Ba3Fe2SnO9 (P-3m1)

This crystal was modelled from Sr3Fe2SnO9 (P-3m1) by replacing Sr by Ba.

How was it computed?
Structure relaxed by r2SCAN in our DFT code. Relaxed separately: the hybrid HSE06 (our DFT code) and PBEsol (our DFT code).

Computing times, on virtual CPUs of a shared AMD EPYC server
Method | k-points | One run
r2SCAN (our DFT code) | 7×7×5 | 2.7 min on 1 CPU
PBEsol (our DFT code) | 7×7×5 | 1.8 min on 1 CPU
rMS-RPBEl (VASP) | 7×7×5 | not given
rSCAN (VASP) | 7×7×5 | not given
HSE06 (our DFT code) | 7×7×5 | 58 s on 16 CPUs
PBEsol+DMFT (w2dynamics) | 8×8×6 | not given
One run is the wall time to compute the 15-atom cell from scratch, at fixed geometry with those k-points, plus any analysis of its bands, orbitals and charges, which differs between methods. DMFT's k-points and times are for primitive cells, which can have fewer atoms, and one run covers its bands and all the iterations of its loop.

Bulk Ba3Fe2SnO9 was computed with parallel spins. At its relaxed geometry under PBEsol, one antiparallel start ends about 165 meV per magnetic atom higher, and no other order was tried.

Where are the atoms?
The crystal is trigonal (P-3m1). Its primitive cell in POSCAR format:
Ba3Fe2SnO9
1.0
5.6656 0 0
-2.8328 4.9065 0
0 0 6.9346
O Fe Ba Sn
9 2 3 1
Direct
0.5 0 0
0 0.5 0
0.5 0.5 0
0.1714 0.8286 0.6739
0.8286 0.1714 0.3261
0.1714 0.3429 0.6739
0.8286 0.6571 0.3261
0.6571 0.8286 0.6739
0.3429 0.1714 0.3261
0.3333 0.6667 0.8367
0.6667 0.3333 0.1633
0 0 0
0.3333 0.6667 0.3287
0.6667 0.3333 0.6713
0 0 0.5

What does the calculation predict?
Method | Formation energy (eV/atom) | Spin moment per atom (μB) | Volume per atom (Å³) | Bulk modulus (GPa)
r2SCAN | −2.263 | 0.53 | 12.85 | 156
HSE06 | −2.046 | 0.53 | 12.86 | n/a
PBEsol | −2.085 | 0.53 | 12.59 | 154

It has no band gap in r2SCAN. It has none in HSE06 either. Dynamical mean-field theory (PBEsol+DMFT in w2dynamics; U = 7.2 eV and J = 0.82 eV on Fe d; a static U of 8 eV on O p) describes the paramagnet at 600 K. Such results depend on U and J, and some true Mott insulators stay metals. The paramagnet is a bad metal, in which d electrons of Fe scatter too strongly to form quasiparticles, so it has no mass enhancement. It has unscreened d moments of up to 3.9 μB.

What is known of its stability?
At 0 K, PBEsol finds it unstable, with imaginary vibration at the zone centre (down to 207i cm⁻¹).